Computed properties of Y4Ag4SeS3Te4 (Pm)

Y4Ag4SeS3Te4 was built from YAgSeTe (R-3m) by replacing 75% of the Se by S in an ordered pattern.

The geometry is from HSE06 (our DFT code, 420 eV cutoff) under symmetry constraints. Values from r2SCAN (our DFT code) and the machine-learned potential MACE-MPA-0 follow a separate relaxation.

Computing times, on virtual CPUs of a shared AMD EPYC server
Method | k-points | One run
HSE06 (our DFT code) | 6×4×2 | 1.9 min on 6 CPUs
r2SCAN (our DFT code) | 6×4×2 | 74 s on 2 CPUs
r2SCAN+D3(BJ) (our DFT code) | 6×4×2 | 49 s on 2 CPUs
B3LYP (VASP) | 3×2×1 | not given
MACE-MPA-0 | n/a | under 1 s on 1 CPU
One run is the wall time to compute the 16-atom cell from scratch, at fixed geometry with those k-points, plus any analysis of its bands, orbitals and charges, which differs between methods.

Spin-orbit coupling is left out of the properties listed below, though the crystal holds Te. The formation energy's elemental references include the S8 molecule.

The crystal is monoclinic (Pm). Its primitive cell in extended XYZ format, in Å:
16
Lattice="4.5443 0 0 0 -7.8895 0.0029 0 2.6342 -11.6563" pbc="T T T"
S 0 -5.267 -1.038
S 2.272 -1.3 -1.047
S 2.272 -3.93 -10.629
Se 0 -0.011 -10.619
Y 2.272 1.397 -9.879
Y 0 -2.699 -9.883
Y 0 -2.623 -1.812
Y 2.272 -6.577 -1.747
Ag 0 -5.261 -5.004
Ag 2.272 -1.315 -5.015
Ag 2.272 -3.912 -6.629
Ag 0 -0.027 -6.637
Te 0 -5.258 -7.865
Te 2.272 -1.319 -7.882
Te 2.272 -3.949 -3.766
Te 0 0.009 -3.775

At 0 K, PBEsol in our DFT code finds no imaginary vibration at the zone centre. Its HSE06 energy of mixing from YAgSeTe and YAgSTe in the R-3m structure is +4 meV/atom.

Method | Band gap (eV) | Formation energy (eV/atom) | Volume per atom (Å³) | Bulk modulus (GPa)
HSE06 | 2.27 | −1.356 | 26.12 | n/a
r2SCAN | 1.81 | −1.350 | 26.17 | n/a
MACE-MPA-0 | n/a | −1.162 | 26.58 | 54

In HSE06 the gap is indirect.